Relaxed structures from a DFT study of interstitial Ni in ZnSe (F-43m)

They can include metastable forms and reference structures, such as a clean host or a free molecule. Learned potentials proposed many of the starting structures, and made any amorphous part.

A periodic cell (NiSe64Zn64, charge +2, atomic moments summing to 1.8 μB), relaxed in r2SCAN:
129
Lattice="-11.333 0 11.333 0 11.333 11.333 -11.333 11.333 0" pbc="T T T"
Se -4.255 4.253 4.243
Se -7.066 7.068 4.235
Se -12.767 12.772 4.23
Se -9.944 9.896 4.265
Zn -8.36 8.527 5.642
Zn -2.834 2.868 5.663
Zn -5.644 5.668 5.671
Ni -11.313 8.445 5.687
Zn -11.333 11.474 5.662
Se -7.08 4.252 7.075
Se -9.894 7.09 7.104
Se -4.247 7.085 7.082
Se -12.732 9.899 7.054
Se -7.062 9.934 7.1
Se -15.595 12.762 7.06
Se -9.9 12.772 7.096
Se -12.751 15.591 7.082
Zn -8.501 0.01 8.496
Zn -5.671 2.844 8.509
Zn -2.836 5.672 8.499
Zn -5.639 8.501 8.5
Zn -8.491 11.348 8.506
Zn -11.333 14.201 8.498
Zn -8.395 5.594 8.604
Zn -11.355 8.529 8.639
Zn -14.292 11.469 8.622
Se -9.922 4.252 9.919
Se -12.762 7.068 9.933
Se -7.065 7.105 9.933
Se -15.589 9.902 9.923
Se -9.897 9.935 9.935
Se -4.251 9.929 9.911
Se -18.414 12.754 9.916
Se -12.731 12.763 9.928
Se -7.082 12.755 9.915
Se -15.583 15.582 9.916
Se -9.912 15.585 9.918
Se -12.751 18.418 9.91
Zn -8.488 2.843 11.328
Zn -2.837 8.503 11.298
Zn -5.668 11.34 11.331
Zn -16.999 11.358 11.332
Zn -14.178 14.181 11.339
Zn -8.498 14.17 11.333
Zn -16.998 16.991 11.333
Zn -11.339 17.002 11.306
Zn -5.667 16.999 11.331
Zn -11.326 5.668 11.354
Zn -14.164 8.503 11.358
Zn -8.497 8.501 11.359
Zn -11.33 11.338 11.362
Se -12.755 4.254 12.743
Se -15.585 7.082 12.746
Se -18.409 9.902 12.742
Se -7.086 9.928 12.748
Se -21.27 12.762 12.735
Se -15.582 12.755 12.749
Se -4.253 12.756 12.744
Se -18.415 15.582 12.748
Se -12.741 15.591 12.749
Se -7.084 15.586 12.748
Se -15.598 18.442 12.732
Se -9.904 18.403 12.726
Se -12.772 21.27 12.721
Se -9.916 7.085 12.751
Se -12.75 9.92 12.753
Se -9.917 12.761 12.753
Zn -19.712 11.468 14.04
Zn -11.323 19.854 14.015
Zn -14.269 16.935 14.062
Zn -11.334 2.868 14.164
Zn -14.165 5.674 14.166
Zn -8.498 5.673 14.163
Zn -16.974 8.503 14.167
Zn -11.332 8.504 14.173
Zn -5.698 8.503 14.161
Zn -14.164 11.342 14.167
Zn -8.506 11.34 14.169
Zn -2.843 11.349 14.151
Zn -16.993 14.179 14.154
Zn -11.338 14.161 14.168
Zn -5.669 14.17 14.161
Zn -8.494 16.998 14.153
Se -12.751 7.086 15.58
Se -15.578 9.921 15.581
Se -9.917 9.922 15.582
Se -18.404 12.762 15.6
Se -12.749 12.757 15.581
Se -7.089 12.761 15.579
Se -21.248 15.592 15.579
Se -15.582 15.59 15.59
Se -9.905 15.582 15.572
Se -18.42 18.418 15.58
Se -12.755 18.442 15.574
Se -15.607 21.271 15.558
Zn -11.333 5.681 16.997
Zn -14.158 8.504 16.999
Zn -8.508 8.504 16.997
Zn -16.969 11.338 17.001
Zn -11.333 11.337 16.997
Zn -5.698 11.338 16.993
Zn -19.832 14.201 16.997
Zn -14.163 14.162 16.993
Zn -8.501 14.16 17.003
Zn -11.338 16.898 16.992
Zn -17.023 17.002 16.992
Zn -14.313 19.856 17.007
Se -12.748 9.922 18.412
Se -15.578 12.762 18.414
Se -9.916 12.757 18.415
Se -18.412 15.586 18.419
Se -12.758 15.582 18.425
Se -21.248 18.418 18.416
Se -15.602 18.404 18.427
Se -18.421 21.254 18.414
Zn -11.334 8.504 19.821
Zn -14.162 11.339 19.824
Zn -16.998 14.171 19.833
Zn -11.327 14.161 19.83
Zn -19.834 17.006 19.829
Zn -14.175 16.998 19.837
Zn -17.026 19.837 19.829
Se -12.752 12.761 21.241
Se -15.582 15.587 21.246
Se -18.414 18.415 21.249
Se -21.249 21.254 21.241
Zn -11.337 11.338 22.631
Zn -19.835 19.837 22.636
Zn -14.169 14.171 22.661

A periodic cell (NiSe64Zn64), relaxed in r2SCAN:
129
Lattice="-11.333 0 11.333 0 11.333 11.333 -11.333 11.333 0" pbc="T T T"
Zn -0.005 0.009 0.004
Zn -5.621 5.624 0.007
Zn -8.515 8.518 0.025
Zn -8.497 5.669 2.83
Zn -11.334 8.501 2.835
Se -4.243 4.243 4.242
Se -7.078 7.078 4.247
Se -9.914 9.914 4.248
Se -12.746 12.745 4.242
Zn -5.617 0.01 5.617
Zn -0.008 5.623 5.62
Zn -8.496 2.83 5.667
Zn -2.829 2.831 5.662
Zn -11.324 5.662 5.661
Zn -5.662 5.664 5.661
Zn -14.142 8.492 5.661
Zn -8.497 8.499 5.662
Zn -11.33 11.333 5.663
Zn -8.491 14.149 5.662
Se -7.078 4.246 7.079
Se -9.912 7.078 7.08
Se -4.247 7.078 7.079
Se -12.744 9.914 7.081
Se -7.079 9.912 7.079
Se -15.577 12.743 7.081
Se -9.915 12.744 7.081
Se -12.746 15.577 7.08
Zn -8.517 0.025 8.515
Zn -11.335 2.839 8.499
Zn -5.667 2.83 8.495
Zn -14.146 5.666 8.49
Zn -8.497 5.665 8.496
Zn -2.83 5.669 8.495
Zn -16.95 8.492 8.487
Zn -11.329 8.498 8.496
Zn -5.663 8.499 8.496
Zn -0.025 8.519 8.514
Zn -14.16 11.332 8.498
Zn -8.496 11.332 8.495
Zn -5.664 14.15 8.491
Zn -11.329 14.165 8.497
Zn -8.49 16.954 8.488
Se -9.915 4.248 9.915
Se -12.745 7.081 9.915
Se -7.079 7.078 9.912
Se -15.58 9.915 9.913
Se -9.913 9.913 9.913
Se -4.249 9.914 9.915
Se -12.747 12.748 9.916
Se -7.082 12.745 9.915
Se -18.415 12.756 9.924
Se -15.577 15.575 9.906
Se -9.915 15.582 9.915
Se -12.757 18.414 9.923
Zn -8.499 2.838 11.334
Zn -11.331 5.667 11.33
Zn -5.662 5.662 11.322
Zn -14.163 8.502 11.329
Zn -8.497 8.498 11.328
Zn -2.836 8.501 11.333
Zn -17.002 11.336 11.333
Zn -11.331 11.333 11.33
Zn -5.664 11.334 11.329
Zn -14.165 14.168 11.332
Zn -8.498 14.166 11.329
Zn -11.334 17.005 11.334
Se -12.747 4.244 12.747
Se -15.58 7.079 12.746
Se -9.915 7.081 12.745
Se -12.749 9.916 12.748
Se -7.081 9.914 12.744
Se -21.246 12.747 12.749
Se -15.582 12.748 12.749
Se -9.916 12.749 12.747
Se -4.243 12.746 12.746
Se -18.407 15.577 12.74
Se -12.749 15.58 12.749
Se -7.08 15.578 12.746
Se -15.577 18.404 12.738
Se -12.747 21.245 12.747
Se -18.414 9.925 12.76
Se -9.923 18.413 12.758
Zn -8.491 5.665 14.144
Zn -5.662 8.492 14.141
Zn -11.328 2.832 14.16
Zn -14.162 5.668 14.161
Zn -16.999 8.5 14.163
Zn -11.331 8.502 14.162
Zn -19.832 11.338 14.169
Zn -14.166 11.336 14.165
Zn -8.499 11.333 14.159
Zn -16.995 14.172 14.168
Zn -11.333 14.168 14.165
Zn -5.664 14.164 14.161
Zn -14.169 16.997 14.169
Zn -14.16 22.662 14.159
Se -18.406 18.408 15.549
Se -12.746 7.079 15.58
Se -15.577 9.907 15.579
Se -9.914 9.915 15.578
Se -18.407 12.741 15.579
Se -12.748 12.748 15.582
Se -7.08 12.743 15.578
Se -21.226 15.571 15.571
Se -15.59 15.589 15.59
Se -9.906 15.575 15.578
Se -12.738 18.404 15.577
Se -15.57 21.223 15.57
Zn -8.489 8.493 16.949
Zn -14.162 8.5 17
Zn -16.995 11.328 16.994
Zn -11.333 11.336 17.002
Zn -14.169 14.172 16.995
Zn -17.017 17.021 17.015
Se -12.759 9.926 18.415
Se -15.579 12.742 18.408
Se -9.925 12.757 18.416
Se -18.407 15.551 18.406
Se -12.741 15.577 18.408
Se -21.323 18.42 18.415
Se -15.55 18.407 18.405
Se -18.417 21.321 18.415
Ni -19.281 19.28 19.282
Zn -14.17 11.338 19.832
Se -12.749 12.748 21.247
Se -15.571 15.571 21.226
Se -18.416 18.419 21.324
Se -21.26 21.258 21.26
Zn -14.162 14.165 22.66

A periodic cell (NiSe64Zn64, charge +1, atomic moments summing to 0.9 μB), relaxed in r2SCAN:
129
Lattice="-11.333 0 11.333 0 11.333 11.333 -11.333 11.333 0" pbc="T T T"
Zn -0.012 0.021 0.011
Zn -5.573 5.598 0.04
Zn -8.535 8.537 0.056
Zn -2.818 0.007 2.817
Zn -5.658 2.838 2.824
Zn -8.495 5.675 2.839
Zn -11.334 8.507 2.84
Zn -5.672 8.503 2.842
Zn -8.504 11.336 2.839
Se -4.25 4.252 4.249
Se -7.081 7.083 4.25
Se -9.911 9.912 4.25
Se -12.742 12.746 4.25
Zn -5.561 0.064 5.555
Zn -0.039 5.601 5.567
Zn -8.496 2.846 5.67
Zn -2.824 2.838 5.656
Zn -11.318 5.669 5.663
Zn -5.666 5.672 5.665
Zn -14.127 8.499 5.658
Zn -8.497 8.501 5.668
Zn -2.842 8.503 5.671
Zn -11.326 11.329 5.66
Zn -5.666 11.326 5.666
Zn -8.498 14.133 5.659
Se -7.079 4.252 7.079
Se -9.909 7.081 7.08
Se -4.249 7.083 7.081
Se -12.738 9.915 7.081
Se -7.08 9.912 7.081
Se -15.576 12.749 7.085
Se -9.914 12.739 7.082
Se -12.737 15.589 7.081
Zn -8.525 0.057 8.524
Zn -11.331 2.843 8.501
Zn -5.67 2.846 8.494
Zn -14.129 5.664 8.496
Zn -8.496 5.672 8.495
Zn -2.837 5.676 8.494
Zn -16.87 8.538 8.46
Zn -11.318 8.5 8.493
Zn -5.668 8.501 8.496
Zn -0.053 8.535 8.533
Zn -14.146 11.333 8.491
Zn -8.496 11.324 8.495
Zn -2.84 11.336 8.504
Zn -11.333 14.148 8.488
Zn -5.66 14.133 8.499
Zn -8.509 16.863 8.495
Se -9.909 4.251 9.909
Se -12.735 7.084 9.911
Se -7.079 7.081 9.909
Se -15.568 9.93 9.932
Se -9.912 9.914 9.912
Se -4.249 9.911 9.912
Se -12.748 12.749 9.912
Se -7.082 12.737 9.915
Se -18.41 12.761 9.919
Se -15.575 15.58 9.905
Se -9.933 15.561 9.935
Se -12.758 18.414 9.923
Zn -14.154 2.828 11.333
Zn -8.5 2.844 11.33
Zn -11.323 5.665 11.322
Zn -5.663 5.669 11.316
Zn -14.14 8.497 11.33
Zn -8.494 8.5 11.317
Zn -2.84 8.507 11.333
Zn -17.01 11.349 11.341
Zn -11.324 11.333 11.322
Zn -5.661 11.328 11.326
Zn -8.489 14.146 11.334
Zn -14.166 14.169 11.33
Zn -11.345 17.012 11.344
Se -12.743 4.254 12.742
Se -15.574 7.095 12.749
Se -9.911 7.085 12.735
Se -12.744 9.922 12.744
Se -7.082 9.914 12.739
Se -9.914 12.748 12.748
Se -4.25 12.746 12.743
Se -21.241 12.751 12.746
Se -15.581 12.751 12.748
Se -18.405 15.579 12.736
Se -12.75 15.58 12.75
Se -7.084 15.587 12.74
Se -15.576 18.407 12.738
Se -12.745 21.245 12.745
Se -18.412 9.925 12.757
Se -9.924 18.414 12.759
Zn -8.496 5.664 14.126
Zn -11.329 8.498 14.139
Zn -5.659 8.499 14.127
Zn -8.493 11.332 14.146
Zn -11.334 2.828 14.152
Zn -14.163 5.663 14.16
Zn -14.166 11.336 14.165
Zn -17 14.168 14.165
Zn -11.331 14.168 14.166
Zn -14.166 17.001 14.166
Se -12.75 7.096 15.571
Se -15.579 9.913 15.579
Se -9.93 9.928 15.57
Se -18.408 12.739 15.576
Se -12.749 12.75 15.582
Se -7.088 12.751 15.574
Se -21.221 15.567 15.561
Se -15.583 15.582 15.583
Se -9.906 15.58 15.576
Se -18.399 18.402 15.552
Se -12.738 18.408 15.576
Se -15.558 21.221 15.557
Zn -8.466 8.529 16.876
Zn -11.341 11.347 17.009
Zn -14.166 14.168 17
Zn -16.998 16.999 16.997
Se -12.756 9.924 18.413
Se -15.577 12.739 18.409
Se -9.92 12.761 18.41
Se -18.4 15.55 18.4
Se -12.737 15.579 18.406
Se -21.303 18.419 18.422
Se -15.551 18.402 18.398
Se -18.41 21.319 18.409
Ni -19.353 19.343 19.372
Se -12.747 12.751 21.241
Se -15.563 15.567 21.222
Se -18.423 18.419 21.308
Se -21.255 21.264 21.255

A periodic cell (NiSe27Zn27, charge +2, atomic moments summing to 1.8 μB), relaxed in r2SCAN:
55
Lattice="-8.4998 0 8.4998 0 8.4998 8.4998 -8.4998 8.4998 0" pbc="T T T"
Zn -2.825 0.098 2.805
Zn -5.647 2.871 2.82
Zn -2.866 5.678 2.821
Zn -8.491 5.717 2.854
Se -4.265 4.275 4.265
Se -7.087 7.121 4.26
Se -9.912 9.96 4.258
Zn -2.828 2.889 5.642
Zn -8.537 2.874 5.705
Zn -11.331 5.672 5.703
Zn -5.681 5.713 5.661
Zn -8.496 8.542 5.662
Zn -0.152 5.633 5.778
Zn -14.023 8.707 5.821
Se -7.083 4.276 7.078
Se -9.92 7.122 7.075
Se -4.262 7.108 7.082
Se -7.091 9.958 7.075
Se -12.663 10.018 7.188
Se -9.958 12.736 7.153
Zn -8.542 0.098 8.532
Zn -11.338 2.869 8.512
Zn -5.711 2.889 8.521
Zn -14.144 5.677 8.521
Zn -8.536 5.676 8.472
Zn -2.836 5.753 8.508
Zn -11.309 8.491 8.539
Zn -5.66 8.561 8.472
Zn -8.458 11.369 8.521
Se -9.934 4.292 9.914
Se -12.765 7.119 9.933
Se -7.098 7.111 9.938
Se -4.265 9.949 9.909
Se -15.588 9.96 9.942
Se -9.94 9.983 9.903
Se -12.695 12.738 9.885
Se -7.085 12.784 9.942
Se -9.913 15.62 9.938
Zn -5.582 5.634 11.186
Zn -8.535 2.902 11.317
Zn -8.585 8.586 11.258
Zn -14.18 8.539 11.351
Zn -11.329 11.366 11.385
Se -9.898 7.111 12.757
Se -7.077 9.864 12.774
Se -12.769 9.955 12.758
Se -9.909 12.785 12.758
Se -15.576 12.88 12.771
Se -12.814 15.616 12.77
Ni -6.951 7.098 12.901
Zn -11.368 8.562 14.189
Zn -14.149 11.386 14.198
Se -15.576 15.619 15.54
Se -9.937 9.947 15.589
Se -12.747 12.778 15.605

A periodic cell (NiSe27Zn27, charge +2, atomic moments summing to 1.8 μB), relaxed in r2SCAN:
55
Lattice="-8.4998 0 8.4998 0 8.4998 8.4998 -8.4998 8.4998 0" pbc="T T T"
Zn -0.085 0.061 0.062
Zn -2.748 2.734 0.069
Zn -5.7 5.696 0.1
Zn -2.745 0.067 2.72
Zn -0.07 2.743 2.735
Zn -2.851 5.642 2.83
Zn -5.667 8.463 2.836
Se -4.249 4.218 4.225
Se -7.073 7.04 4.229
Se -9.915 9.886 4.248
Zn -5.668 0.117 5.646
Zn -2.849 2.831 5.639
Zn -5.66 5.641 5.643
Zn -11.175 5.674 5.626
Zn -8.477 8.458 5.638
Zn -5.678 11.171 5.646
Zn -8.477 2.829 5.654
Zn -0.137 5.663 5.659
Zn -2.846 8.459 5.655
Se -7.075 4.223 7.057
Se -4.248 7.045 7.058
Se -9.892 7.08 7.088
Se -12.737 9.907 7.077
Se -7.103 9.866 7.087
Se -9.928 12.706 7.075
Zn -5.671 2.83 8.458
Zn -8.488 5.634 8.459
Zn -2.847 5.646 8.457
Zn -11.334 8.496 8.487
Zn -5.658 8.459 8.46
Zn -8.508 11.315 8.487
Se -9.916 4.236 9.91
Se -12.737 7.069 9.911
Se -7.112 7.079 9.866
Se -15.56 9.881 9.899
Se -9.914 9.892 9.885
Se -4.269 9.885 9.901
Se -12.734 12.704 9.88
Se -7.08 12.713 9.899
Se -9.911 15.523 9.901
Zn -5.666 5.659 11.152
Zn -8.513 8.497 11.304
Zn -11.326 11.31 11.301
Zn -5.662 11.329 11.326
Zn -8.472 14.139 11.327
Se -9.93 7.074 12.712
Se -12.728 9.882 12.72
Se -7.099 9.906 12.715
Se -15.57 12.737 12.731
Se -9.901 12.701 12.719
Se -12.786 15.514 12.758
Ni -14.165 14.073 14.219
Se -9.915 9.884 15.546
Se -15.582 15.556 15.541
Se -12.715 12.705 15.57

A periodic cell (NiSe64Zn64, charge +2, atomic moments summing to 1.8 μB), relaxed in r2SCAN:
129
Lattice="-11.333 0 11.333 0 11.333 11.333 -11.333 11.333 0" pbc="T T T"
Zn -0.101 0.114 0.098
Zn -5.55 5.581 0.104
Zn -8.517 8.531 0.136
Zn -2.825 0.015 2.826
Zn -5.651 2.836 2.827
Zn -8.489 5.67 2.849
Zn -2.826 5.659 2.831
Zn -11.326 8.502 2.854
Zn -5.662 8.504 2.855
Zn -8.494 11.337 2.857
Se -4.245 4.248 4.247
Se -7.078 7.087 4.247
Se -9.911 9.918 4.248
Se -12.744 12.75 4.247
Zn -5.543 0.128 5.542
Zn -0.099 5.594 5.559
Zn -2.825 2.84 5.653
Zn -8.5 2.871 5.661
Zn -11.326 5.675 5.664
Zn -5.662 5.675 5.661
Zn -14.133 8.501 5.666
Zn -8.495 8.505 5.67
Zn -2.861 8.507 5.66
Zn -11.322 11.338 5.665
Zn -8.498 14.156 5.666
Se -7.079 4.26 7.077
Se -9.912 7.086 7.077
Se -4.25 7.087 7.078
Se -12.738 9.92 7.079
Se -7.079 9.921 7.079
Se -15.57 12.759 7.104
Se -9.91 12.754 7.08
Se -12.746 15.587 7.09
Zn -8.495 0.149 8.485
Zn -11.331 2.869 8.495
Zn -5.666 2.869 8.498
Zn -14.136 5.669 8.502
Zn -8.497 5.682 8.496
Zn -2.854 5.671 8.492
Zn -16.858 8.53 8.475
Zn -11.318 8.504 8.496
Zn -5.67 8.506 8.495
Zn -0.144 8.518 8.499
Zn -14.13 11.336 8.501
Zn -8.495 11.333 8.496
Zn -2.857 11.339 8.492
Zn -11.325 14.157 8.493
Zn -5.663 14.155 8.501
Zn -8.501 16.898 8.488
Se -9.913 4.258 9.911
Se -12.739 7.086 9.913
Se -7.077 7.086 9.911
Se -15.559 9.936 9.932
Se -9.912 9.923 9.912
Se -4.247 9.92 9.91
Se -18.4 12.772 9.927
Se -12.742 12.762 9.915
Se -7.078 12.753 9.912
Se -15.576 15.588 9.916
Se -9.919 15.58 9.923
Se -12.763 18.404 9.924
Zn -14.16 2.835 11.337
Zn -8.498 2.867 11.329
Zn -11.329 5.672 11.327
Zn -5.666 5.675 11.326
Zn -14.133 8.502 11.33
Zn -8.497 8.505 11.317
Zn -2.854 8.504 11.326
Zn -11.325 11.34 11.324
Zn -5.663 11.338 11.322
Zn -16.988 11.352 11.335
Zn -14.162 14.174 11.333
Zn -8.489 14.157 11.326
Zn -11.335 16.999 11.333
Se -12.744 4.248 12.746
Se -9.913 7.086 12.738
Se -12.748 9.931 12.743
Se -7.078 9.921 12.737
Se -4.244 12.749 12.745
Se -15.578 12.757 12.745
Se -9.914 12.764 12.739
Se -18.408 15.585 12.747
Se -12.744 15.589 12.743
Se -15.575 18.415 12.744
Se -12.745 21.233 12.746
Se -15.562 7.104 12.762
Se -18.393 9.937 12.762
Se -21.225 12.755 12.75
Se -7.085 15.581 12.752
Se -9.923 18.404 12.76
Zn -8.5 5.669 14.134
Zn -11.333 8.505 14.127
Zn -5.665 8.503 14.13
Zn -8.499 11.339 14.126
Zn -11.336 2.839 14.164
Zn -14.165 11.344 14.161
Zn -16.993 14.171 14.163
Zn -11.333 14.174 14.158
Zn -14.163 17 14.161
Se -9.936 9.94 15.55
Se -12.757 7.11 15.567
Se -15.582 9.93 15.577
Se -18.411 12.759 15.581
Se -12.75 12.76 15.573
Se -7.103 12.758 15.571
Se -21.234 15.587 15.578
Se -15.578 15.586 15.576
Se -9.918 15.59 15.572
Se -18.398 18.402 15.557
Se -12.746 18.414 15.575
Se -15.571 21.23 15.572
Zn -8.489 8.522 16.844
Zn -17.001 11.339 17
Zn -11.339 11.352 16.979
Zn -14.165 14.172 16.993
Zn -16.987 16.998 16.985
Se -12.767 9.94 18.388
Se -15.582 12.76 18.41
Se -9.932 12.775 18.392
Se -18.398 15.581 18.403
Se -12.75 15.587 18.406
Se -21.247 18.448 18.411
Se -15.561 18.402 18.401
Se -18.449 21.227 18.436
Ni -19.801 19.766 19.87
Se -12.749 12.755 21.224
Se -15.568 15.579 21.236
Se -21.228 21.234 21.214
Se -18.387 18.421 21.276

A periodic cell (NiSe64Zn64), relaxed in r2SCAN:
129
Lattice="-11.333 0 11.333 0 11.333 11.333 -11.333 11.333 0" pbc="T T T"
Zn -11.333 11.331 0.001
Zn -2.831 0.007 2.827
Zn -5.666 2.843 2.826
Zn -0.004 2.83 2.834
Zn -8.49 5.671 2.823
Zn -2.837 5.667 2.848
Zn -11.331 8.503 2.83
Zn -5.667 8.496 2.843
Se -9.912 9.915 4.245
Se -12.748 12.748 4.248
Se -4.253 4.247 4.256
Se -7.086 7.082 4.253
Zn -14.155 8.527 5.638
Zn -5.662 0.009 5.662
Zn -8.498 2.84 5.662
Zn -2.829 2.84 5.662
Zn -11.326 5.681 5.656
Zn -5.669 5.671 5.667
Zn -8.5 8.502 5.664
Zn -2.833 8.5 5.666
Zn -11.326 11.339 5.656
Zn -5.669 11.329 5.663
Zn -8.508 14.159 5.668
Se -7.086 4.252 7.085
Se -9.911 7.084 7.078
Se -4.25 7.082 7.084
Se -12.738 9.925 7.069
Se -7.084 9.913 7.082
Se -9.918 12.744 7.083
Se -15.581 12.761 7.075
Se -12.746 15.582 7.083
Zn -8.502 0.006 8.499
Zn -5.665 2.841 8.497
Zn -8.503 5.672 8.5
Zn -2.831 5.67 8.499
Zn -11.31 8.528 8.487
Zn -5.669 8.5 8.5
Zn 0.001 8.502 8.501
Zn -8.497 11.336 8.497
Zn -2.836 11.329 8.5
Zn -14.135 11.369 8.475
Zn -5.674 14.135 8.508
Zn -11.326 14.174 8.498
Zn -8.514 16.999 8.506
Ni -14.708 7.799 8.99
Se -9.921 4.247 9.915
Se -12.672 7.112 9.936
Se -7.084 7.08 9.919
Se -9.903 9.928 9.917
Se -4.252 9.911 9.918
Se -15.549 9.965 9.903
Se -18.412 12.748 9.914
Se -7.09 12.732 9.925
Se -12.735 12.76 9.92
Se -15.581 15.584 9.917
Se -9.921 15.581 9.924
Se -12.749 18.415 9.918
Zn -8.501 2.833 11.331
Zn -16.973 5.687 11.302
Zn -5.669 5.667 11.335
Zn -8.504 8.5 11.332
Zn -2.835 8.501 11.336
Zn -11.325 11.339 11.334
Zn -5.671 11.325 11.337
Zn -2.843 14.14 11.335
Zn -14.161 14.173 11.332
Zn -8.491 14.175 11.334
Zn -11.334 17.004 11.337
Zn -8.512 19.831 11.335
Zn -11.331 5.622 11.375
Zn -14.171 8.494 11.372
Zn -17.021 11.335 11.352
Se -9.92 7.076 12.748
Se -15.577 12.743 12.743
Se -7.07 15.593 12.738
Se -12.749 21.248 12.75
Se -12.773 4.231 12.757
Se -15.585 7.074 12.772
Se -18.421 9.899 12.756
Se -12.748 9.922 12.75
Se -7.087 9.905 12.755
Se -21.25 12.748 12.75
Se -4.258 12.737 12.754
Se -9.909 12.754 12.751
Se -18.419 15.576 12.752
Se -12.751 15.586 12.755
Se -15.586 18.413 12.751
Se -9.919 18.416 12.753
Zn -8.506 5.664 14.164
Zn -11.334 8.503 14.164
Zn -19.832 11.332 14.164
Zn -14.163 11.334 14.167
Zn -8.497 11.337 14.166
Zn -17 14.158 14.16
Zn -11.328 14.172 14.165
Zn -14.169 17.005 14.17
Zn -16.999 19.833 14.171
Se -12.745 7.082 15.584
Se -15.581 9.915 15.582
Se -9.912 9.913 15.582
Se -18.419 12.747 15.584
Se -12.743 12.747 15.58
Se -7.081 12.755 15.579
Se -21.251 15.574 15.583
Se -15.587 15.574 15.581
Se -9.91 15.588 15.578
Se -18.422 18.407 15.579
Se -12.743 18.419 15.574
Se -15.583 21.266 15.566
Zn -11.33 5.668 17
Zn -11.331 11.331 16.998
Zn -14.172 14.153 16.991
Zn -17.057 16.942 16.984
Zn -19.829 19.835 17.002
Se -15.615 18.436 18.31
Se -12.749 9.913 18.417
Se -15.585 12.739 18.413
Se -9.914 12.75 18.411
Se -18.427 15.56 18.438
Se -12.735 15.563 18.397
Se -21.249 18.415 18.416
Se -18.415 21.256 18.419
Zn -11.331 14.156 19.835
Zn -14.166 16.901 19.81
Zn -17.038 19.83 19.84
Se -12.749 12.74 21.249
Se -21.249 21.251 21.249
Se -15.592 15.534 21.254
Se -18.443 18.409 21.253

A periodic cell (NiSe27Zn27), relaxed in r2SCAN:
55
Lattice="-8.4998 0 8.4998 0 8.4998 8.4998 -8.4998 8.4998 0" pbc="T T T"
Zn -0.056 0.053 0.006
Zn -5.851 5.833 0.145
Zn -5.668 2.846 2.825
Zn -0.04 2.867 2.844
Zn -2.849 5.658 2.822
Zn -5.74 8.527 2.837
Zn -8.547 5.718 2.85
Se -4.269 4.256 4.253
Se -7.111 7.098 4.275
Se -9.942 9.922 4.255
Zn -8.447 2.843 5.644
Zn -2.851 8.478 5.648
Zn -5.662 0.003 5.662
Zn -2.857 2.843 5.669
Zn -5.68 5.68 5.673
Zn -0.028 5.664 5.664
Zn -8.546 8.51 5.689
Zn -5.697 11.367 5.724
Se -7.091 4.261 7.093
Se -9.956 7.052 7.067
Se -4.27 7.094 7.088
Se -12.767 9.918 7.089
Se -7.111 9.92 7.09
Se -9.943 12.754 7.089
Zn -5.677 2.848 8.503
Zn -8.538 5.673 8.503
Zn -2.861 5.676 8.501
Zn -11.348 8.494 8.483
Zn -5.695 8.517 8.503
Zn -8.529 11.339 8.497
Se -9.954 4.232 9.895
Se -7.097 7.068 9.912
Se -15.618 9.95 9.92
Se -9.928 9.901 9.903
Se -4.264 9.921 9.906
Se -12.766 12.756 9.924
Se -9.956 15.604 9.918
Se -12.771 7.126 9.96
Se -7.147 12.749 9.959
Zn -8.508 8.498 11.318
Zn -2.875 8.517 11.348
Zn -11.335 11.344 11.306
Zn -5.692 5.667 11.351
Se -9.924 7.072 12.732
Se -12.721 9.92 12.732
Se -7.072 9.897 12.728
Se -15.605 12.745 12.768
Se -9.923 12.719 12.765
Se -12.758 15.562 12.762
Zn -11.407 14.101 14.197
Ni -11.78 11.515 14.265
Se -9.948 9.962 15.513
Se -15.651 15.634 15.57
Se -12.869 12.893 15.766
Zn -11.397 11.356 16.944

A periodic cell (NiSe27Zn27), relaxed in r2SCAN:
55
Lattice="-8.4998 0 8.4998 0 8.4998 8.4998 -8.4998 8.4998 0" pbc="T T T"
Zn -2.805 2.809 0.034
Zn -0.053 0.058 0.056
Zn -2.793 0.05 2.794
Zn -5.679 2.841 2.843
Zn -0.04 2.803 2.801
Zn -8.493 5.656 2.843
Zn -2.839 5.682 2.843
Zn -5.655 8.49 2.841
Se -4.249 4.246 4.253
Se -7.081 7.075 4.255
Se -9.913 9.912 4.272
Zn -8.494 2.837 5.658
Zn -2.841 2.843 5.682
Zn -5.667 5.664 5.67
Zn -8.495 8.489 5.681
Zn -2.839 8.492 5.658
Se -7.085 4.242 7.087
Se -9.928 7.07 7.081
Se -4.251 7.077 7.086
Se -12.754 9.902 7.081
Se -7.083 9.916 7.086
Se -9.905 12.751 7.083
Zn -5.658 2.839 8.495
Zn -8.494 5.679 8.496
Zn -2.841 5.659 8.495
Zn -11.335 8.501 8.501
Zn -5.679 8.492 8.496
Zn -8.502 11.336 8.503
Se -9.919 4.259 9.919
Se -12.755 7.072 9.909
Se -7.078 7.072 9.929
Se -15.567 9.914 9.927
Se -9.915 9.907 9.917
Se -4.265 9.914 9.915
Se -12.753 12.747 9.927
Se -7.08 12.748 9.911
Se -9.917 15.562 9.923
Zn -8.5 8.502 11.337
Zn -11.332 11.332 11.33
Zn -14.163 14.167 11.362
Se -15.598 12.725 12.737
Se -12.723 15.607 12.725
Se -9.904 7.073 12.761
Se -12.751 9.917 12.753
Se -7.077 9.902 12.757
Se -9.925 12.744 12.753
Zn -14.169 11.345 14.167
Zn -16.963 14.173 14.18
Ni -14.191 14.182 14.171
Zn -11.361 14.166 14.159
Zn -14.167 16.97 14.169
Se -9.923 9.916 15.572
Se -12.742 12.733 15.594
Se -15.613 15.625 15.622
Zn -14.178 14.172 16.97
